Trigonal LiCaGaF6 from first principles

The starting structure is a calculated one from the Alexandria database (agm005087317).

Method
The geometry is from HSE06 (our DFT code, 420 eV cutoff) under symmetry constraints. Values from r2SCAN (our DFT code) and r2SCAN+D3(BJ)-ATM+SOC (our DFT code) follow a separate relaxation.

Computing times, on virtual CPUs of a shared AMD EPYC server
Method | k-points | One run
HSE06 (our DFT code) | 6×6×5 | 71 s on 2 CPUs
HSE06 (VASP) | 3×3×3 | not given
r2SCAN (our DFT code) | 6×6×5 | 22 s on 1 CPU
r2SCAN-L (VASP) | 6×6×5 | not given
r2SCAN+D3(BJ)-ATM+SOC (our DFT code) | 6×6×5 | 45 s on 1 CPU
sX-LDA (VASP) | 3×3×3 | not given
One run is the wall time to compute the 9-atom cell from scratch, at fixed geometry with those k-points, plus any analysis of its bands, orbitals and charges, which differs between methods. Semilocal runs correct the energies, forces and stresses of HSE06 (VASP) for a coarse k-mesh, and a single run's time leaves them out.

Properties
Property | Method and value
Band gap (eV) | HSE06 gives 9.05, r2SCAN gives 7.66, r2SCAN+D3(BJ)-ATM+SOC gives 7.70
Formation energy (eV/atom) | HSE06 gives −3.323, r2SCAN gives −3.444, r2SCAN+D3(BJ)-ATM+SOC gives −3.463
Volume per atom (Å³) | HSE06 gives 12.27, r2SCAN gives 12.06, r2SCAN+D3(BJ)-ATM+SOC gives 11.95
Harmonic-mean electron mass (m_e) | r2SCAN gives 0.608, r2SCAN+D3(BJ)-ATM+SOC gives 0.608

In HSE06 the gap is indirect; the valence edge is mainly F p; the conduction edge is mainly Ga s and F s.

Stability
At 0 K, PBEsol in our DFT code finds no imaginary vibration at the zone centre.

Structure
The crystal is trigonal (P312). Its primitive cell in JSON:
{"lattice_angstrom": [[5.0956, 0.0, 0.0], [-2.5478, 4.4129, 0.0], [0.0, 0.0, 4.9122]], "species": ["Li", "F", "F", "F", "F", "F", "F", "Ca", "Ga"], "fractional": [[0.0, 0.0, 0.0], [0.3522, 0.0334, 0.7828], [0.9666, 0.3187, 0.7828], [0.6813, 0.6478, 0.7828], [0.9666, 0.6478, 0.2172], [0.6813, 0.0334, 0.2172], [0.3522, 0.3187, 0.2172], [0.3333, 0.6667, 0.5], [0.6667, 0.3333, 0.0]]}